Relaxed structures: Zr3Pt3ZnAl2

The outermost plane of Pt on both faces of a (010) film of Zr3Pt3ZnAl2 was replaced by Ni, Cu or Pd. The film has 18 atoms in its cell. They relaxed, at the in-plane lattice that an earlier step gave it.

A (010) film of Zr3Pt3ZnAl2, about 12 Å thick ({10-10} on the underlying hexagonal axes), relaxed in PBEsol:
18
Lattice="7.1295 0 0 0 3.5834 0 0 0 23.908" pbc="T T F"
Zr 0.834 0 6.701
Pt 2.892 1.792 6.974
Al 5.495 1.792 7.184
Zr 3.568 0 8.874
Pt 6.42 0 8.907
Zn 1.204 1.792 8.996
Al 5.546 1.792 10.468
Pt 2.95 1.792 10.971
Zr 0.794 0 11.346
Zr 4.359 0 12.562
Pt 6.514 1.792 12.937
Al 1.981 1.792 13.44
Zn 4.768 1.792 14.912
Zr 0.003 0 15.034
Pt 2.855 0 15.002
Al 1.93 1.792 16.724
Pt 6.456 1.792 16.934
Zr 4.399 0 17.207

A (010) film of Zr3Pt3ZnAl2, about 12 Å thick ({10-10} on the underlying hexagonal axes), relaxed in r2SCAN:
18
Lattice="7.1295 0 0 0 3.5834 0 0 0 23.908" pbc="T T F"
Zr 0.803 0 6.63
Pt 2.892 1.792 6.92
Al 5.498 1.792 7.13
Zr 3.574 0 8.835
Pt 6.418 0 8.879
Zn 1.202 1.792 8.959
Al 5.555 1.792 10.448
Pt 2.955 1.792 10.955
Zr 0.804 0 11.343
Zr 4.369 0 12.565
Pt 6.519 1.792 12.953
Al 1.991 1.792 13.46
Zn 4.766 1.792 14.949
Pt 2.853 0 15.029
Zr 0.01 0 15.074
Al 1.933 1.792 16.778
Pt 6.457 1.792 16.988
Zr 4.368 0 17.278

A (010) film of Zr3Pt3ZnAl2, about 12 Å thick ({10-10} on the underlying hexagonal axes), with Ni for the outermost Pt, relaxed in PBEsol:
18
Lattice="7.1295 0 0 0 3.5834 0 0 0 23.507" pbc="T T F"
Zr 0.938 0 6.552
Ni 2.865 1.792 6.904
Al 5.441 1.792 7.086
Zr 3.532 0 8.66
Pt 6.443 0 8.706
Zn 1.238 1.792 8.784
Al 5.523 1.792 10.249
Pt 2.936 1.792 10.794
Zr 0.786 0 11.144
Zr 4.351 0 12.363
Pt 6.5 1.792 12.713
Al 1.959 1.792 13.258
Zn 4.803 1.792 14.723
Pt 2.878 0 14.801
Zr 7.096 0 14.847
Al 1.877 1.792 16.421
Ni 6.429 1.792 16.603
Zr 4.503 0 16.955

A (010) film of Zr3Pt3ZnAl2, about 12 Å thick ({10-10} on the underlying hexagonal axes), with Ni for the outermost Pt, relaxed in r2SCAN:
18
Lattice="7.1295 0 0 0 3.5834 0 0 0 23.507" pbc="T T F"
Zr 0.888 0 6.483
Ni 2.87 1.792 6.84
Al 5.464 1.792 7.03
Zr 3.545 0 8.607
Pt 6.441 0 8.691
Zn 1.243 1.792 8.739
Al 5.525 1.792 10.232
Pt 2.934 1.792 10.778
Zr 0.791 0 11.142
Zr 4.356 0 12.365
Pt 6.499 1.792 12.729
Al 1.96 1.792 13.275
Pt 2.877 0 14.816
Zn 4.808 1.792 14.768
Zr 7.109 0 14.9
Al 1.9 1.792 16.477
Ni 6.434 1.792 16.667
Zr 4.453 0 17.024

A (010) film of Zr3Pt3ZnAl2, about 12 Å thick ({10-10} on the underlying hexagonal axes), with Cu for the outermost Pt, relaxed in PBEsol:
18
Lattice="7.1295 0 0 0 3.5834 0 0 0 23.507" pbc="T T F"
Zr 0.748 0 6.531
Cu 2.932 1.792 6.793
Al 5.503 1.792 7.074
Zr 3.57 0 8.688
Zn 1.251 1.792 8.736
Pt 6.43 0 8.766
Al 5.532 1.792 10.276
Pt 2.943 1.792 10.76
Zr 0.793 0 11.153
Zr 4.357 0 12.354
Pt 6.508 1.792 12.747
Al 1.967 1.792 13.231
Pt 2.865 0 14.741
Zr 0.005 0 14.819
Zn 4.816 1.792 14.771
Al 1.938 1.792 16.433
Cu 6.497 1.792 16.714
Zr 4.313 0 16.976

A (010) film of Zr3Pt3ZnAl2, about 12 Å thick ({10-10} on the underlying hexagonal axes), with Cu for the outermost Pt, relaxed in r2SCAN:
18
Lattice="7.1295 0 0 0 3.5834 0 0 0 23.507" pbc="T T F"
Zr 0.717 0 6.462
Cu 2.933 1.792 6.738
Al 5.502 1.792 7.036
Zr 3.577 0 8.646
Pt 6.433 0 8.74
Zn 1.253 1.792 8.697
Al 5.54 1.792 10.257
Pt 2.948 1.792 10.746
Zr 0.799 0 11.15
Zr 4.364 0 12.357
Pt 6.513 1.792 12.761
Al 1.975 1.792 13.25
Pt 2.868 0 14.767
Zn 4.818 1.792 14.81
Zr 0.012 0 14.861
Al 1.937 1.792 16.471
Cu 6.498 1.792 16.769
Zr 4.282 0 17.045

A (010) film of Zr3Pt3ZnAl2, about 12 Å thick ({10-10} on the underlying hexagonal axes), with Pd for the outermost Pt, relaxed in PBEsol:
18
Lattice="7.1295 0 0 0 3.5834 0 0 0 23.507" pbc="T T F"
Zr 0.762 0 6.512
Pd 2.891 1.792 6.727
Al 5.504 1.792 7.011
Zr 3.577 0 8.678
Pt 6.432 0 8.739
Zn 1.236 1.792 8.76
Al 5.544 1.792 10.277
Pt 2.952 1.792 10.761
Zr 0.803 0 11.147
Zr 4.368 0 12.36
Pt 6.517 1.792 12.746
Al 1.979 1.792 13.231
Zn 4.801 1.792 14.747
Zr 0.012 0 14.829
Pt 2.867 0 14.768
Al 1.94 1.792 16.496
Pd 6.456 1.792 16.78
Zr 4.327 0 16.995

A (010) film of Zr3Pt3ZnAl2, about 12 Å thick ({10-10} on the underlying hexagonal axes), with Pd for the outermost Pt, relaxed in r2SCAN:
18
Lattice="7.1295 0 0 0 3.5834 0 0 0 23.507" pbc="T T F"
Zr 0.729 0 6.441
Pd 2.891 1.792 6.666
Al 5.508 1.792 6.971
Zr 3.582 0 8.639
Pt 6.435 0 8.716
Zn 1.238 1.792 8.719
Al 5.551 1.792 10.257
Pt 2.957 1.792 10.746
Zr 0.811 0 11.144
Zr 4.376 0 12.363
Pt 6.521 1.792 12.761
Al 1.986 1.792 13.25
Pt 2.87 0 14.791
Zn 4.802 1.792 14.788
Zr 0.017 0 14.868
Al 1.943 1.792 16.536
Pd 6.456 1.792 16.841
Zr 4.294 0 17.066
